Computed properties of NbZn2Si (P4/mmm)

This crystal was derived from NbZn2Al (P4/mmm) by replacing Al by Si.

Our DFT code relaxed the cell in r2SCAN, with our DFT code's soft PAW datasets, plane waves to 500 eV, Gaussian smearing of 0.1 eV. A copy was also relaxed with PBEsol (our DFT code).

Computing times, on virtual CPUs of a shared AMD EPYC server
Method | k-points | One run
r2SCAN (our DFT code) | 10×10×10 | 21 s on 1 CPU
PBEsol (our DFT code) | 10×10×10 | 18 s on 1 CPU
rMS-RPBEl (VASP) | 10×10×10 | not given
MS2 (GPAW) | 10×10×10 | not given
HSE06 (our DFT code) | 8×8×8 | 39 s on 2 CPUs
One run is the wall time to compute the 4-atom cell from scratch, at fixed geometry with those k-points, plus any analysis of its bands, orbitals and charges, which differs between methods.

The plasma energy is the unscreened one, from the bands' slopes on the Fermi surface, which was sampled on a fine grid of its own, and not on the k-mesh. It is not the plasmon's energy, which is shifted by transitions between bands. Among metals that have been measured, Drude fits to optical data mostly come within 10% of such values for simple and noble metals. They are up to about 40% lower for transition metals and their compounds, and lower still for strongly correlated ones. The mean over directions is a root mean square. The product ρλ of resistivity and mean free path follows from the Fermi surface alone, which was sampled on a fine grid of its own, and not on the k-mesh. It assumes one mean free path λ for all electrons, and gives neither ρ nor λ by itself. The smaller it is, the less resistivity a thin film's or wire's surfaces add. As a guide to real films it is rough: among metals that have been measured, fits to resistivity against thickness match it for some, and are larger for most, at times tenfold. The mean over directions is a harmonic one, and can be far from the value in any one direction: here the values in the basal plane and along c differ by a factor of up to 1.6.

{"space_group": "P4/mmm (No. 123)", "abc_angstrom": [3.78, 3.78, 4.067], "angles": [90, 90, 90], "sites": [["Si", "1c", 0.5, 0.5, 0], ["Zn", "2e", 0, 0.5, 0.5], ["Nb", "1a", 0, 0, 0]]}

At 0 K, PBEsol finds an imaginary vibration in a supercell of 192 atoms, which may only come from too few k-points, though PBEsol in the program VASP finds no imaginary vibration at the zone centre.

Property | r2SCAN | PBEsol
Formation energy (eV/atom) | −0.161 | −0.199
Volume per atom (Å³) | 14.53 | 14.31
Drude plasma energy (mean over directions), in eV | 6.44 | 5.99
Resistivity times mean free path, ρλ (mean over directions), in 10⁻¹⁶ Ω m² | 8.6 | 9.3

It has no band gap in r2SCAN. It has none in HSE06 either.